Relaxed structures: HfZr2Nb2N5

Hydrostatic pressure was applied to HfZr2Nb2N5. The atoms and the lattice relaxed at each pressure.

HfZr2Nb2N5 (I4mm), unstable to distortion according to a learned potential, relaxed in MS2 (VASP):
{"group": "I4mm", "cell": {"a": 3.17, "c": 22.524}, "sites": [["Hf", "2a", 0, 0, 0.703], ["N", "2a", 0, 0, 0.1995], ["N", "2a", 0, 0, 0.4013], ["N", "2a", 0, 0, 0.6031], ["N", "2a", 0, 0, 0.7992], ["N", "2a", 0, 0, 0.9973], ["Nb", "2a", 0, 0, 0.3007], ["Nb", "2a", 0, 0, 0.5015], ["Zr", "2a", 0, 0, 0.096], ["Zr", "2a", 0, 0, 0.8983]]}

HfZr2Nb2N5 (I4mm), unstable to distortion according to a learned potential, relaxed in BLYP (SIESTA):
{"group": "I4mm", "cell": {"a": 3.232, "c": 23.001}, "sites": [["Hf", "2a", 0, 0, 0.7031], ["N", "2a", 0, 0, 0.1996], ["N", "2a", 0, 0, 0.4013], ["N", "2a", 0, 0, 0.6029], ["N", "2a", 0, 0, 0.7992], ["N", "2a", 0, 0, 0.9973], ["Nb", "2a", 0, 0, 0.3011], ["Nb", "2a", 0, 0, 0.5016], ["Zr", "2a", 0, 0, 0.0956], ["Zr", "2a", 0, 0, 0.8983]]}

HfZr2Nb2N5 (I4mm), at 5 GPa, relaxed in PBEsol (VASP):
{"group": "I4mm", "cell": {"a": 3.142, "c": 22.277}, "sites": [["Hf", "2a", 0, 0, 0.7023], ["N", "2a", 0, 0, 0.1999], ["N", "2a", 0, 0, 0.4012], ["N", "2a", 0, 0, 0.6022], ["N", "2a", 0, 0, 0.7992], ["N", "2a", 0, 0, 0.9978], ["Nb", "2a", 0, 0, 0.301], ["Nb", "2a", 0, 0, 0.5012], ["Zr", "2a", 0, 0, 0.0965], ["Zr", "2a", 0, 0, 0.8986]]}

HfZr2Nb2N5 (I4mm), at 5 GPa, relaxed in MS2 (VASP):
{"group": "I4mm", "cell": {"a": 3.152, "c": 22.392}, "sites": [["Hf", "2a", 0, 0, 0.7028], ["N", "2a", 0, 0, 0.1995], ["N", "2a", 0, 0, 0.4013], ["N", "2a", 0, 0, 0.6031], ["N", "2a", 0, 0, 0.7992], ["N", "2a", 0, 0, 0.9973], ["Nb", "2a", 0, 0, 0.3007], ["Nb", "2a", 0, 0, 0.5016], ["Zr", "2a", 0, 0, 0.0961], ["Zr", "2a", 0, 0, 0.8983]]}

HfZr2Nb2N5 (I4mm), at 5 GPa, relaxed in BLYP (SIESTA):
{"group": "I4mm", "cell": {"a": 3.212, "c": 22.847}, "sites": [["Hf", "2a", 0, 0, 0.7029], ["N", "2a", 0, 0, 0.1996], ["N", "2a", 0, 0, 0.4013], ["N", "2a", 0, 0, 0.6029], ["N", "2a", 0, 0, 0.7992], ["N", "2a", 0, 0, 0.9973], ["Nb", "2a", 0, 0, 0.301], ["Nb", "2a", 0, 0, 0.5016], ["Zr", "2a", 0, 0, 0.0958], ["Zr", "2a", 0, 0, 0.8984]]}

HfZr2Nb2N5 (I4mm), at 10 GPa, relaxed in PBEsol (VASP):
{"group": "I4mm", "cell": {"a": 3.126, "c": 22.16}, "sites": [["Hf", "2a", 0, 0, 0.7022], ["N", "2a", 0, 0, 0.1999], ["N", "2a", 0, 0, 0.4013], ["N", "2a", 0, 0, 0.6022], ["N", "2a", 0, 0, 0.7992], ["N", "2a", 0, 0, 0.9978], ["Nb", "2a", 0, 0, 0.301], ["Nb", "2a", 0, 0, 0.5012], ["Zr", "2a", 0, 0, 0.0967], ["Zr", "2a", 0, 0, 0.8986]]}

HfZr2Nb2N5 (I4mm), at 10 GPa, relaxed in MS2 (VASP):
{"group": "I4mm", "cell": {"a": 3.137, "c": 22.27}, "sites": [["Hf", "2a", 0, 0, 0.7027], ["N", "2a", 0, 0, 0.1994], ["N", "2a", 0, 0, 0.4014], ["N", "2a", 0, 0, 0.603], ["N", "2a", 0, 0, 0.7992], ["N", "2a", 0, 0, 0.9974], ["Nb", "2a", 0, 0, 0.3007], ["Nb", "2a", 0, 0, 0.5016], ["Zr", "2a", 0, 0, 0.0963], ["Zr", "2a", 0, 0, 0.8983]]}

HfZr2Nb2N5 (I4mm), at 10 GPa, relaxed in BLYP (SIESTA):
{"group": "I4mm", "cell": {"a": 3.193, "c": 22.697}, "sites": [["Hf", "2a", 0, 0, 0.7027], ["N", "2a", 0, 0, 0.1995], ["N", "2a", 0, 0, 0.4013], ["N", "2a", 0, 0, 0.6029], ["N", "2a", 0, 0, 0.7992], ["N", "2a", 0, 0, 0.9974], ["Nb", "2a", 0, 0, 0.301], ["Nb", "2a", 0, 0, 0.5016], ["Zr", "2a", 0, 0, 0.096], ["Zr", "2a", 0, 0, 0.8984]]}

HfZr2Nb2N5 (I4mm), at 20 GPa, relaxed in PBEsol (VASP):
{"group": "I4mm", "cell": {"a": 3.098, "c": 21.95}, "sites": [["Hf", "2a", 0, 0, 0.7021], ["N", "2a", 0, 0, 0.1998], ["N", "2a", 0, 0, 0.4013], ["N", "2a", 0, 0, 0.6022], ["N", "2a", 0, 0, 0.7993], ["N", "2a", 0, 0, 0.9978], ["Nb", "2a", 0, 0, 0.3009], ["Nb", "2a", 0, 0, 0.5012], ["Zr", "2a", 0, 0, 0.0969], ["Zr", "2a", 0, 0, 0.8987]]}

HfZr2Nb2N5 (I4mm), at 20 GPa, relaxed in MS2 (VASP):
{"group": "I4mm", "cell": {"a": 3.108, "c": 22.052}, "sites": [["Hf", "2a", 0, 0, 0.7025], ["N", "2a", 0, 0, 0.1994], ["N", "2a", 0, 0, 0.4014], ["N", "2a", 0, 0, 0.603], ["N", "2a", 0, 0, 0.7992], ["N", "2a", 0, 0, 0.9974], ["Nb", "2a", 0, 0, 0.3007], ["Nb", "2a", 0, 0, 0.5015], ["Zr", "2a", 0, 0, 0.0965], ["Zr", "2a", 0, 0, 0.8984]]}

HfZr2Nb2N5 (I4mm), at 20 GPa, relaxed in BLYP (SIESTA):
{"group": "I4mm", "cell": {"a": 3.161, "c": 22.445}, "sites": [["Hf", "2a", 0, 0, 0.7025], ["N", "2a", 0, 0, 0.1995], ["N", "2a", 0, 0, 0.4014], ["N", "2a", 0, 0, 0.6028], ["N", "2a", 0, 0, 0.7993], ["N", "2a", 0, 0, 0.9975], ["Nb", "2a", 0, 0, 0.301], ["Nb", "2a", 0, 0, 0.5015], ["Zr", "2a", 0, 0, 0.0962], ["Zr", "2a", 0, 0, 0.8985]]}
